Relaxed structures: ScBO3

In ScBO3, one B atom in 8 was replaced by Si, Ni or Ge. All runs used one cell of 40 atoms, in which the atoms and the lattice relaxed.

Si substituting for B in ScBO3 (R-3c), 1 in 8, spin-polarized, relaxed in PBEsol (VASP):
{"group": "R3", "cell": {"a": 9.625, "c": 15.067}, "sites": [["B", "3a", 0, 0, 0.2547], ["B", "9b", 0.0043, 0.4989, 0.2471], ["B", "9b", 0.162, 0.3337, 0.0794], ["O", "9b", 0.0108, 0.8451, 0.7542], ["O", "9b", 0.0141, 0.1499, 0.2517], ["O", "9b", 0.019, 0.3356, 0.0825], ["O", "9b", 0.0202, 0.1827, 0.5821], ["O", "9b", 0.027, 0.6913, 0.5819], ["O", "9b", 0.0303, 0.8436, 0.0784], ["O", "9b", 0.1515, 0.4681, 0.5793], ["O", "9b", 0.1685, 0.6927, 0.0795], ["Sc", "3a", 0, 0, 0.4958], ["Sc", "3a", 0, 0, 0.9857], ["Sc", "9b", 0.1668, 0.8245, 0.3341], ["Sc", "9b", 0.1759, 0.8176, 0.8323], ["Si", "3a", 0, 0, 0.7925]]}

Ni substituting for B in ScBO3 (R-3c), 1 in 8, spin-polarized, relaxed in PBEsol (VASP):
{"group": "R32", "cell": {"a": 9.631, "c": 15.225}, "sites": [["B", "3a", 0, 0, 0], ["B", "9d", 0, 0.4993, 0], ["B", "9e", 0, 0.4947, 0.5], ["Ni", "3b", 0, 0, 0.5], ["O", "9d", 0, 0.1429, 0], ["O", "9d", 0, 0.6436, 0], ["O", "9e", 0, 0.3504, 0.5], ["O", "9e", 0, 0.8196, 0.5], ["O", "18f", 0.0215, 0.1891, 0.3345], ["O", "18f", 0.0295, 0.8416, 0.8345], ["Sc", "6c", 0, 0, 0.251], ["Sc", "18f", 0.0076, 0.505, 0.7489]]}

Ge substituting for B in ScBO3 (R-3c), 1 in 8, spin-polarized, relaxed in PBEsol (VASP):
{"group": "R3", "cell": {"a": 9.635, "c": 15.184}, "sites": [["B", "3a", 0, 0, 0.2552], ["B", "9b", 0.0027, 0.4989, 0.2475], ["B", "9b", 0.1609, 0.3355, 0.0804], ["Ge", "3a", 0, 0, 0.7977], ["O", "9b", 0.0131, 0.1493, 0.252], ["O", "9b", 0.0144, 0.8365, 0.7502], ["O", "9b", 0.0179, 0.3364, 0.0832], ["O", "9b", 0.0211, 0.1854, 0.5815], ["O", "9b", 0.0267, 0.6903, 0.5816], ["O", "9b", 0.0335, 0.8465, 0.0805], ["O", "9b", 0.1557, 0.4719, 0.5809], ["O", "9b", 0.1707, 0.6941, 0.0798], ["Sc", "3a", 0, 0, 0.4966], ["Sc", "3a", 0, 0, 0.9941], ["Sc", "9b", 0.1662, 0.8246, 0.3338], ["Sc", "9b", 0.1756, 0.8171, 0.8325]]}
